Relaxed structures: NbSn4S6Se4

In NbSn4S6Se4, one S atom in 24 (site 2 of 6) was replaced by Cl or Br. All runs used one cell of 60 atoms, in which the atoms and the lattice relaxed.

NbSn4S6Se4 (P3m1), relaxed in r2SCAN+rVV10:
{"group": "P3m1", "cell": {"a": 3.67, "c": 30.3}, "sites": [["Nb", "1a", 0, 0, 0.7906], ["S", "1b", "1/3", "2/3", 0.4538], ["S", "1b", "1/3", "2/3", 0.6502], ["S", "1c", "2/3", "1/3", 0.1526], ["S", "1c", "2/3", "1/3", 0.3573], ["S", "1c", "2/3", "1/3", 0.5537], ["S", "1c", "2/3", "1/3", 0.7453], ["Se", "1b", "1/3", "2/3", 0.0503], ["Se", "1b", "1/3", "2/3", 0.2545], ["Se", "1b", "1/3", "2/3", 0.8431], ["Se", "1c", "2/3", "1/3", 0.943], ["Sn", "1a", 0, 0, 0.2011], ["Sn", "1a", 0, 0, 0.4056], ["Sn", "1a", 0, 0, 0.602], ["Sn", "1a", 0, 0, 0.9968]]}

Cl substituting for S (site 2 of 6) in NbSn4S6Se4 (P3m1), 1 in 24, relaxed in r2SCAN+D3(BJ):
{"group": "P3m1", "cell": {"a": 7.349, "c": 30.259}, "sites": [["Cl", "1a", 0, 0, 0.3463], ["Nb", "1c", "2/3", "1/3", 0.2089], ["Nb", "3d", 0.1671, 0.3342, 0.2087], ["S", "1a", 0, 0, 0.5466], ["S", "1b", "1/3", "2/3", 0.2541], ["S", "1b", "1/3", "2/3", 0.4498], ["S", "1b", "1/3", "2/3", 0.643], ["S", "1b", "1/3", "2/3", 0.8478], ["S", "3d", 0.0038, 0.5019, 0.3489], ["S", "3d", 0.3307, 0.1654, 0.4449], ["S", "3d", 0.3331, 0.1665, 0.6431], ["S", "3d", 0.3333, 0.1667, 0.8477], ["S", "3d", 0.3339, 0.1669, 0.2541], ["S", "3d", 0.5004, 0.0008, 0.5466], ["Se", "1a", 0, 0, 0.1566], ["Se", "1a", 0, 0, 0.7459], ["Se", "1a", 0, 0, 0.9498], ["Se", "1b", "1/3", "2/3", 0.057], ["Se", "3d", 0, 0.5, 0.7459], ["Se", "3d", 0.0001, 0.5, 0.1564], ["Se", "3d", 0.3333, 0.1667, 0.057], ["Se", "3d", 0.5, 0, 0.9498], ["Sn", "1c", "2/3", "1/3", 0.0033], ["Sn", "1c", "2/3", "1/3", 0.3957], ["Sn", "1c", "2/3", "1/3", 0.5951], ["Sn", "1c", "2/3", "1/3", 0.7993], ["Sn", "3d", 0.1666, 0.3332, 0.5948], ["Sn", "3d", 0.1667, 0.3333, 0.0033], ["Sn", "3d", 0.1667, 0.3333, 0.7993], ["Sn", "3d", 0.1731, 0.3461, 0.3997]]}

Cl substituting for S (site 2 of 6) in NbSn4S6Se4 (P3m1), 1 in 24, relaxed in rVV10:
{"group": "P3m1", "cell": {"a": 7.506, "c": 29.874}, "sites": [["Cl", "1a", 0, 0, 0.3454], ["Nb", "1c", "2/3", "1/3", 0.2094], ["Nb", "3d", 0.1673, 0.3347, 0.2092], ["S", "1a", 0, 0, 0.545], ["S", "1b", "1/3", "2/3", 0.2552], ["S", "1b", "1/3", "2/3", 0.4527], ["S", "1b", "1/3", "2/3", 0.6447], ["S", "1b", "1/3", "2/3", 0.849], ["S", "3d", 0.0033, 0.5016, 0.3484], ["S", "3d", 0.331, 0.1655, 0.448], ["S", "3d", 0.333, 0.1665, 0.6449], ["S", "3d", 0.3333, 0.1667, 0.849], ["S", "3d", 0.3343, 0.1672, 0.255], ["S", "3d", 0.5007, 0.0014, 0.5451], ["Se", "1a", 0, 0, 0.1557], ["Se", "1a", 0, 0, 0.7433], ["Se", "1a", 0, 0, 0.9468], ["Se", "1b", "1/3", "2/3", 0.0582], ["Se", "3d", 0.0001, 0.5, 0.7433], ["Se", "3d", 0.0002, 0.5001, 0.1554], ["Se", "3d", 0.3333, 0.1666, 0.0582], ["Se", "3d", 0.5, 0, 0.9468], ["Sn", "1c", "2/3", "1/3", 0.0023], ["Sn", "1c", "2/3", "1/3", 0.3969], ["Sn", "1c", "2/3", "1/3", 0.5953], ["Sn", "1c", "2/3", "1/3", 0.7987], ["Sn", "3d", 0.1665, 0.3331, 0.5949], ["Sn", "3d", 0.1667, 0.3333, 0.0023], ["Sn", "3d", 0.1667, 0.3333, 0.7987], ["Sn", "3d", 0.173, 0.346, 0.4013]]}

Cl substituting for S (site 2 of 6) in NbSn4S6Se4 (P3m1), 1 in 24, relaxed in r2SCAN+rVV10:
{"group": "P3m1", "cell": {"a": 7.353, "c": 30.327}, "sites": [["Cl", "1a", 0, 0, 0.3465], ["Nb", "1c", "2/3", "1/3", 0.2088], ["Nb", "3d", 0.167, 0.3341, 0.2086], ["S", "1a", 0, 0, 0.5468], ["S", "1b", "1/3", "2/3", 0.254], ["S", "1b", "1/3", "2/3", 0.4499], ["S", "1b", "1/3", "2/3", 0.6431], ["S", "1b", "1/3", "2/3", 0.8476], ["S", "3d", 0.0039, 0.5019, 0.3491], ["S", "3d", 0.3306, 0.1653, 0.4451], ["S", "3d", 0.3331, 0.1665, 0.6432], ["S", "3d", 0.3333, 0.1667, 0.8476], ["S", "3d", 0.3338, 0.1669, 0.254], ["S", "3d", 0.5004, 0.0008, 0.5468], ["Se", "1a", 0, 0, 0.1565], ["Se", "1a", 0, 0, 0.7458], ["Se", "1a", 0, 0, 0.9496], ["Se", "1b", "1/3", "2/3", 0.0567], ["Se", "3d", 0, 0.5, 0.7458], ["Se", "3d", 0, 0.5, 0.1564], ["Se", "3d", 0.3333, 0.1667, 0.0567], ["Se", "3d", 0.5, 0, 0.9496], ["Sn", "1c", "2/3", "1/3", 0.0031], ["Sn", "1c", "2/3", "1/3", 0.3959], ["Sn", "1c", "2/3", "1/3", 0.5953], ["Sn", "1c", "2/3", "1/3", 0.7992], ["Sn", "3d", 0.1666, 0.3332, 0.595], ["Sn", "3d", 0.1667, 0.3333, 0.0031], ["Sn", "3d", 0.1667, 0.3333, 0.7992], ["Sn", "3d", 0.1731, 0.3461, 0.3999]]}

Cl substituting for S (site 2 of 6) in NbSn4S6Se4 (P3m1), 1 in 24, relaxed in HSE06+D3(BJ):
{"group": "P3m1", "cell": {"a": 7.253, "c": 29.122}, "sites": [["Cl", "1a", 0, 0, 0.3446], ["Nb", "1c", "2/3", "1/3", 0.2081], ["Nb", "3d", 0.167, 0.334, 0.2081], ["S", "1a", 0, 0, 0.5451], ["S", "1b", "1/3", "2/3", 0.2555], ["S", "1b", "1/3", "2/3", 0.4511], ["S", "1b", "1/3", "2/3", 0.6449], ["S", "1b", "1/3", "2/3", 0.8499], ["S", "3d", 0.004, 0.502, 0.3467], ["S", "3d", 0.3311, 0.1655, 0.4459], ["S", "3d", 0.3329, 0.1664, 0.6451], ["S", "3d", 0.3334, 0.1667, 0.8499], ["S", "3d", 0.3344, 0.1672, 0.2555], ["S", "3d", 0.5006, 0.0012, 0.5452], ["Se", "1a", 0, 0, 0.154], ["Se", "1a", 0, 0, 0.7445], ["Se", "1a", 0, 0, 0.9483], ["Se", "1b", "1/3", "2/3", 0.0593], ["Se", "3d", 0.0003, 0.5001, 0.1538], ["Se", "3d", 0.3333, 0.1667, 0.0594], ["Se", "3d", 0.5, 0, 0.7445], ["Se", "3d", 0.5, 0, 0.9483], ["Sn", "1c", "2/3", "1/3", 0.0038], ["Sn", "1c", "2/3", "1/3", 0.3949], ["Sn", "1c", "2/3", "1/3", 0.5955], ["Sn", "1c", "2/3", "1/3", 0.7998], ["Sn", "3d", 0.1666, 0.3332, 0.5951], ["Sn", "3d", 0.1667, 0.3333, 0.0038], ["Sn", "3d", 0.1667, 0.3333, 0.7998], ["Sn", "3d", 0.1731, 0.3462, 0.3992]]}

Br substituting for S (site 2 of 6) in NbSn4S6Se4 (P3m1), 1 in 24, relaxed in r2SCAN+D3(BJ):
{"group": "P3m1", "cell": {"a": 7.353, "c": 30.37}, "sites": [["Br", "1a", 0, 0, 0.3427], ["Nb", "1c", "2/3", "1/3", 0.2071], ["Nb", "3d", 0.1672, 0.3345, 0.2072], ["S", "1a", 0, 0, 0.5477], ["S", "1b", "1/3", "2/3", 0.2526], ["S", "1b", "1/3", "2/3", 0.4513], ["S", "1b", "1/3", "2/3", 0.6437], ["S", "1b", "1/3", "2/3", 0.8476], ["S", "3d", 0.0033, 0.5016, 0.3508], ["S", "3d", 0.3326, 0.1663, 0.4465], ["S", "3d", 0.333, 0.1665, 0.6438], ["S", "3d", 0.3333, 0.1667, 0.8476], ["S", "3d", 0.3345, 0.1673, 0.2523], ["S", "3d", 0.5004, 0.0007, 0.5478], ["Se", "1a", 0, 0, 0.1553], ["Se", "1a", 0, 0, 0.7462], ["Se", "1a", 0, 0, 0.9493], ["Se", "1b", "1/3", "2/3", 0.056], ["Se", "3d", 0, 0.5, 0.9493], ["Se", "3d", 0, 0.5, 0.7462], ["Se", "3d", 0.0003, 0.5001, 0.1551], ["Se", "3d", 0.3333, 0.1667, 0.0561], ["Sn", "1c", "2/3", "1/3", 0.0026], ["Sn", "1c", "2/3", "1/3", 0.3972], ["Sn", "1c", "2/3", "1/3", 0.596], ["Sn", "1c", "2/3", "1/3", 0.7994], ["Sn", "3d", 0.1666, 0.3332, 0.5957], ["Sn", "3d", 0.1667, 0.3333, 0.0026], ["Sn", "3d", "1/6", "1/3", 0.7994], ["Sn", "3d", 0.1732, 0.3463, 0.4015]]}

Br substituting for S (site 2 of 6) in NbSn4S6Se4 (P3m1), 1 in 24, relaxed in rVV10:
{"group": "P3m1", "cell": {"a": 7.511, "c": 29.986}, "sites": [["Br", "1a", 0, 0, 0.3418], ["Nb", "1c", "2/3", "1/3", 0.2082], ["Nb", "3d", 0.1685, 0.3369, 0.2074], ["S", "1a", 0, 0, 0.5461], ["S", "1b", "1/3", "2/3", 0.2538], ["S", "1b", "1/3", "2/3", 0.4544], ["S", "1b", "1/3", "2/3", 0.6455], ["S", "1b", "1/3", "2/3", 0.8489], ["S", "3d", 0.0035, 0.5017, 0.3503], ["S", "3d", 0.3329, 0.1664, 0.6457], ["S", "3d", 0.3329, 0.1665, 0.4496], ["S", "3d", 0.3333, 0.1667, 0.8489], ["S", "3d", 0.3348, 0.1674, 0.2531], ["S", "3d", 0.5007, 0.0013, 0.5462], ["Se", "1a", 0, 0, 0.1545], ["Se", "1a", 0, 0, 0.7437], ["Se", "1a", 0, 0, 0.9462], ["Se", "1b", "1/3", "2/3", 0.0572], ["Se", "3d", 0.0001, 0.5, 0.7437], ["Se", "3d", 0.0001, 0.5001, 0.1539], ["Se", "3d", 0.3332, 0.1666, 0.0573], ["Se", "3d", 0.5, 0, 0.9463], ["Sn", "1c", "2/3", "1/3", 0.0016], ["Sn", "1c", "2/3", "1/3", 0.3983], ["Sn", "1c", "2/3", "1/3", 0.5963], ["Sn", "1c", "2/3", "1/3", 0.7988], ["Sn", "3d", 0.1666, 0.3331, 0.5958], ["Sn", "3d", 0.1667, 0.3333, 0.0016], ["Sn", "3d", 0.1667, 0.3333, 0.7989], ["Sn", "3d", 0.1732, 0.3463, 0.4031]]}

Br substituting for S (site 2 of 6) in NbSn4S6Se4 (P3m1), 1 in 24, relaxed in r2SCAN+rVV10:
{"group": "P3m1", "cell": {"a": 7.358, "c": 30.434}, "sites": [["Br", "1a", 0, 0, 0.3428], ["Nb", "1c", "2/3", "1/3", 0.2071], ["Nb", "3d", 0.1673, 0.3346, 0.2072], ["S", "1a", 0, 0, 0.5479], ["S", "1b", "1/3", "2/3", 0.2526], ["S", "1b", "1/3", "2/3", 0.4514], ["S", "1b", "1/3", "2/3", 0.6438], ["S", "1b", "1/3", "2/3", 0.8475], ["S", "3d", 0.0032, 0.5016, 0.3509], ["S", "3d", 0.3326, 0.1663, 0.4466], ["S", "3d", 0.333, 0.1665, 0.644], ["S", "3d", 0.3333, 0.1667, 0.8475], ["S", "3d", 0.3345, 0.1672, 0.2522], ["S", "3d", 0.5004, 0.0007, 0.548], ["Se", "1a", 0, 0, 0.1553], ["Se", "1a", 0, 0, 0.7462], ["Se", "1a", 0, 0, 0.9491], ["Se", "1b", "1/3", "2/3", 0.0558], ["Se", "3d", 0, 0.5, 0.7462], ["Se", "3d", 0.0003, 0.5002, 0.155], ["Se", "3d", 0.3333, 0.1666, 0.0558], ["Se", "3d", 0.5, 0, 0.9491], ["Sn", "1c", "2/3", "1/3", 0.0024], ["Sn", "1c", "2/3", "1/3", 0.3974], ["Sn", "1c", "2/3", "1/3", 0.5962], ["Sn", "1c", "2/3", "1/3", 0.7993], ["Sn", "3d", 0.1666, 0.3332, 0.5959], ["Sn", "3d", 0.1667, 0.3333, 0.0024], ["Sn", "3d", 0.1667, 0.3333, 0.7993], ["Sn", "3d", 0.1732, 0.3463, 0.4016]]}

Br substituting for S (site 2 of 6) in NbSn4S6Se4 (P3m1), 1 in 24, relaxed in HSE06+D3(BJ):
{"group": "P3m1", "cell": {"a": 7.256, "c": 29.219}, "sites": [["Br", "1a", 0, 0, 0.3409], ["Nb", "1c", "2/3", "1/3", 0.2065], ["Nb", "3d", 0.1677, 0.3354, 0.2067], ["S", "1a", 0, 0, 0.5461], ["S", "1b", "1/3", "2/3", 0.2544], ["S", "1b", "1/3", "2/3", 0.4525], ["S", "1b", "1/3", "2/3", 0.6456], ["S", "1b", "1/3", "2/3", 0.8498], ["S", "3d", 0.0035, 0.5017, 0.3484], ["S", "3d", 0.3328, 0.1664, 0.6457], ["S", "3d", 0.3334, 0.1667, 0.8498], ["S", "3d", 0.3335, 0.1668, 0.4474], ["S", "3d", 0.3352, 0.1676, 0.2537], ["S", "3d", 0.5005, 0.0011, 0.5463], ["Se", "1a", 0, 0, 0.153], ["Se", "1a", 0, 0, 0.7448], ["Se", "1a", 0, 0, 0.9478], ["Se", "1b", "1/3", "2/3", 0.0585], ["Se", "3d", 0.0001, 0.5001, 0.7447], ["Se", "3d", 0.0007, 0.5004, 0.1525], ["Se", "3d", 0.3332, 0.1666, 0.0585], ["Se", "3d", 0.5001, 0.0001, 0.9479], ["Sn", "1c", "2/3", "1/3", 0.0032], ["Sn", "1c", "2/3", "1/3", 0.3961], ["Sn", "1c", "2/3", "1/3", 0.5964], ["Sn", "1c", "2/3", "1/3", 0.7999], ["Sn", "3d", 0.1666, 0.3332, 0.5959], ["Sn", "3d", 0.1667, 0.3333, 0.0031], ["Sn", "3d", 0.1667, 0.3333, 0.7999], ["Sn", "3d", 0.1731, 0.3462, 0.4008]]}
